Magnetic moments of BaV4Ag3O12 (Im-3)

The starting structure is that of CaCo4Cu3O12 (Im-3), with Co replaced by V, Cu replaced by Ag, and Ca replaced by Ba.

Method
VASP relaxed the atoms and the lattice in PBE+U, with PBE PAW potentials (O, V_pv, Ag, Ba_sv_GW), a 520 eV cutoff, Gaussian smearing of 0.05 eV, U = 3.25 eV on V d and 4×4×4 k-points along the computed cell's own vectors. r2SCAN was run once at that geometry, with no U, from the same starting spins. The spins are collinear and spin–orbit coupling is left out, so no moment has an orbital part. An atom's moment is the part within a sphere round it, so the atoms' moments needn't add up to the cell's. In a test, such moments on V to Ni lay typically 0.2 to 0.4 μB from measured ordered moments. In a test, a search of spin orders like the one below ended with antiparallel spins for three in four known antiferromagnets, and with parallel ones for seven in eight ferromagnets.

Computing times, on virtual CPUs of a shared Intel Xeon server
Method | k-points | Work | Runs | Total CPU time
PBE+U (VASP) | 4×4×4 | 1 cell of 20 atoms, relaxed | 7 | 4.2 h
r2SCAN (VASP) | 4×4×4 | 1 cell of 20 atoms, fixed geometry | 1 | 31 min
A total includes any relaxation, mostly from another method's geometry, and further runs for band edges, spin states, other properties or references, whose cells and meshes can differ.

A machine-learned potential finds that the relaxed structure, once disturbed, distorts and gains about 108 meV per atom or more. In a metal, r2SCAN tends to overstate moments. The PBE+U formation energy is against the pure elements, each relaxed by the same method but with no U on V. It includes the fitted corrections of Wang et al. (2021) that the Materials Project uses: −0.687 eV for each O and −1.700 eV for each V. In a test on known compounds, such values lay typically 0.05 eV per atom from measured enthalpies, and over 0.18 in one case of ten. It doesn't show whether the crystal is stable against other compounds.

Structure
The crystal is cubic, Im-3 (No. 204), with a = 7.671 Å. These and the sites are of the conventional cell, and the computed one has 20 atoms.

Element | Site | Position | Spin moment in PBE+U (μB) | Spin moment in r2SCAN (μB)
O | 24g | 0, 0.2142, 0.2816 | −0.12 | −0.09
V | 8c | 1/4, 1/4, 1/4 | 0.75 | 0.60
Ag | 6b | 0, 0, 1/2 | −0.16 | −0.13
Ba | 2a | 0, 0, 0 | −0.01 | 0.00

Results
Net spin moment of the 20-atom cell: PBE+U gives 1.00 μB, r2SCAN gives 1.00 μB
Formation energy: PBE+U gives −1.904 eV/atom
Volume: PBE+U gives 11.29 Å³ per atom

In PBE+U the state given has parallel spins, and no gap or one of under 0.1 eV. Its spins started with sizes of 3 μB on V. The crystal was first relaxed from a start with parallel spins, and two other patterns of signs were then tried at that geometry. The first state is the one given. The nearest other had antiparallel spins that cancel, and lay 60 meV per atom of V above it. An order that wasn't tried may lie lower. The relaxation kept the symmetry of the atoms and their starting spins. Any distortions of under 0.02 Å were then averaged out.